Computed properties of Ti2Ru3Al3 (P-4m2)

This crystal was built from Ti2Ru3Co3 (P-4m2; itself made from TaCo3 by substitution) by replacing Co by Al.

Method
The geometry is from PBE (Quantum ESPRESSO, 45 Ry cutoff) under symmetry constraints. Values from the machine-learned potential PET-OMat-S follow a separate relaxation.

Computing times, on virtual CPUs of a shared server
Method | k-points | One run
PBE (Quantum ESPRESSO) | 9×9×5 | 66 s on 8 CPUs
PET-OMat-S | n/a | under 1 s on 1 CPU
One run is the wall time to compute the 8-atom cell from scratch, at fixed geometry with those k-points, plus any analysis of its bands, orbitals and charges, which differs between methods.

The density of states is a broadened average over interpolated bands, and can be 20% or more from the value at the Fermi level itself.

Structure
data_Ti2Ru3Al3
_symmetry_space_group_name_H-M 'P-4m2'
_symmetry_Int_Tables_number 115
_cell_length_a 3.788
_cell_length_b 3.788
_cell_length_c 8.156
_cell_angle_alpha 90
_cell_angle_beta 90
_cell_angle_gamma 90
loop_
_atom_site_label
_atom_site_fract_x
_atom_site_fract_y
_atom_site_fract_z
Ti1 0 0 0
Ti2 0 0 0.5
Al1 0.5 0.5 0
Al2 0.5 0 0.2584
Ru1 0 0.5 0.2273
Ru2 0.5 0.5 0.5

Properties
Method | Formation energy (eV/atom) | Volume per atom (Å³) | Bulk modulus (GPa) | Density of states at E_F (states/eV per atom)
PBE | −0.518 | 14.63 | n/a | 0.50
PET-OMat-S | −0.520 | 14.65 | 168 | n/a

It has no band gap in PBE, and the states at the Fermi level are mainly Ru d and Ti d.

Stability
At 0 K, PET-OMat-S finds no imaginary vibration in a supercell of 32 atoms.